Relaxed structures: MgZn2N2

In MgZn2N2, every Zn atom was replaced by Cu or Hg. Each began in the structure of MgZn2N2, and the atoms and the lattice relaxed within its symmetry.

MgZn2N2 (P-3m1), relaxed in PW91 (SIESTA):
{"group": "P-3m1", "cell": {"a": 3.352, "c": 5.77}, "sites": [["Mg", "1b", 0, 0, 0.5], ["N", "2d", "1/3", "2/3", 0.2659], ["Zn", "2d", "1/3", "2/3", 0.8502]]}

MgHg2N2 (P-3m1), relaxed in PW91 (SIESTA):
{"group": "P-3m1", "cell": {"a": 3.463, "c": 6.978}, "sites": [["Hg", "2d", "1/3", "2/3", 0.8446], ["Mg", "1b", 0, 0, 0.5], ["N", "2d", "1/3", "2/3", 0.3386]]}
